Relaxed structures: Ba2Sb

Shear strain was applied to Ba2Sb between [110] and [001]. The strain is the decrease of the right angle between them, in hundredths of a radian. Only the atoms relaxed in the strained cells.

Ba2Sb (I4/mmm), +1.8% shear strain between [110] and [001], relaxed in PBE (VASP):
{"group": "C2/m", "cell": {"a": 7.479, "b": 7.478, "c": 10.167, "beta": 110.54}, "sites": [["Ba", "4e", 0.25, 0.25, 0], ["Ba", "4i", 0.1793, 0.5, 0.3608], ["Sb", "4i", 0.1298, 0, 0.267]]}

Ba2Sb (I4/mmm), +3.6% shear strain between [110] and [001], relaxed in PBE (VASP):
{"group": "C2/m", "cell": {"a": 7.48, "b": 7.478, "c": 10.105, "beta": 109.64}, "sites": [["Ba", "4e", 0.25, 0.25, 0], ["Ba", "4i", 0.1784, 0.5, 0.361], ["Sb", "4i", 0.1264, 0, 0.2671]]}

Ba2Sb (I4/mmm), +5.4% shear strain between [110] and [001], relaxed in PBE (VASP):
{"group": "C2/m", "cell": {"a": 7.481, "b": 7.478, "c": 10.044, "beta": 108.74}, "sites": [["Ba", "4e", 0.25, 0.25, 0], ["Ba", "4i", 0.1776, 0.5, 0.3614], ["Sb", "4i", 0.1229, 0, 0.2672]]}
